Relaxed structures: Ge2STe

One point defect at a time was put into Ge2STe: Te-on-S antisite; Te vacancy; H interstitial. The perfect cell has 36 atoms. Its lattice was held, and the atoms relaxed.

A neutral Te-on-S antisite in Ge2STe (Cm), 36-atom cell, relaxed in PBE (GPAW):
36
Lattice="-1.5365 6.0448 -6.5235 1.5365 6.0448 6.5235 9.6668 0 -6.5487" pbc="T T T"
Ge 8.019 6.045 -12.922
S 6.077 6.045 -11.349
Te 8.578 2.016 -8.122
Te 4.902 4.031 -8.085
Te 1.096 6.045 -8.105
Te 8.578 6.045 -8.097
Te 4.902 8.059 -8.085
Te 8.578 10.074 -8.122
Ge 6.015 6.045 -6.503
Ge 5.866 1.984 -6.383
Ge 2.049 4.023 -6.397
Ge 9.561 4.03 -6.387
Ge 2.049 8.067 -6.397
Ge 9.561 8.06 -6.387
Ge 5.866 10.106 -6.383
S 3.915 1.955 -4.789
S 0.147 4.036 -4.812
S 7.614 4.029 -4.801
Te 3.743 6.045 -4.847
S 0.147 8.054 -4.812
S 7.614 8.06 -4.801
S 3.915 10.135 -4.789
Ge 8.51 2.026 -3.463
Ge 8.51 10.064 -3.463
Ge 4.773 3.857 -3.363
Ge 1.031 6.045 -3.435
Ge 8.48 6.045 -3.438
Ge 4.773 8.233 -3.363
Te 2.585 4.037 -1.607
Te 6.368 6.045 -1.576
Te 2.585 8.052 -1.607
Ge 3.589 6.045 0.104
S 1.675 6.045 1.714
Ge 2.551 4.028 3.075
Ge 6.329 6.045 3.104
Ge 2.551 8.062 3.075

A neutral Te vacancy in Ge2STe (Cm), 36-atom cell, relaxed in PBE (GPAW):
35
Lattice="-1.5365 6.0448 -6.5235 1.5365 6.0448 6.5235 9.6668 0 -6.5487" pbc="T T T"
S 5.912 6.045 -11.555
Te 4.858 3.98 -8.199
Te 4.858 8.11 -8.199
Te 8.594 2.211 -8.142
Te 1.119 6.045 -8.113
Te 8.594 9.878 -8.142
Ge 5.838 6.045 -6.474
Ge 2.206 4.128 -6.382
Ge 9.553 4.625 -6.364
Ge 9.553 7.465 -6.364
Ge 2.206 7.962 -6.382
Ge 5.883 1.959 -6.336
Ge 5.883 10.13 -6.336
S 3.887 6.045 -5.014
S 3.943 2.034 -4.799
S 7.676 4.193 -4.759
S 7.676 7.896 -4.759
S 3.943 10.056 -4.799
S 0.297 4.203 -4.745
S 0.297 7.886 -4.745
Ge 8.5 2.238 -3.531
Ge 4.78 3.982 -3.459
Ge 4.78 8.108 -3.459
Ge 8.5 9.852 -3.531
Ge 1.015 2.218 -3.4
Ge 1.015 9.872 -3.4
Ge 0.657 6.045 -3.174
Ge 8.57 6.045 -3.205
Te 2.648 4.01 -1.605
Te 2.648 8.079 -1.605
Te 6.331 6.045 -1.488
Ge 10.914 6.045 0.045
Ge 3.524 6.045 0.143
S 1.503 6.045 1.633
Ge 6.361 6.045 3.143

A neutral H interstitial in Ge2STe (Cm), 36-atom cell, relaxed in PBE (GPAW):
37
Lattice="-1.5365 6.0448 -6.5235 1.5365 6.0448 6.5235 9.6668 0 -6.5487" pbc="T T T"
Ge 8.11 6.045 -12.934
H 6.399 5.366 -10.702
Te 4.792 4.075 -8.212
Te 8.646 2.04 -8.119
Te 8.573 6.048 -8.132
Te 1.066 6.076 -8.104
Te 4.818 8.111 -8.118
Te 8.599 10.082 -8.054
Ge 5.712 2.098 -6.449
Ge 2.109 4.034 -6.381
Ge 9.642 4.092 -6.403
Ge 5.804 6.065 -6.449
Ge 9.624 8.001 -6.416
Ge 2.086 8.087 -6.394
S 7.475 0.399 -5.005
S 3.862 6.065 -4.853
S 3.836 2.075 -4.848
S 0.169 4.061 -4.818
S 7.671 4.091 -4.799
S 7.663 7.922 -4.786
S 0.15 8.098 -4.798
S 3.785 10.103 -4.831
Ge 4.743 4.075 -3.49
Ge 4.71 8.077 -3.499
Ge 8.515 2.18 -3.441
Ge 8.548 5.982 -3.405
Ge 1.023 6.06 -3.442
Ge 8.562 9.667 -3.348
Te 2.638 4.052 -1.612
Te 6.344 6.069 -1.588
Te 2.634 8.082 -1.595
Ge 7.296 4.068 0.138
Ge 3.607 6.05 0.125
S 1.652 6.044 1.699
Ge 6.246 6.043 3.031
Ge 2.601 8.064 3.035
Ge 2.554 4.023 3.086
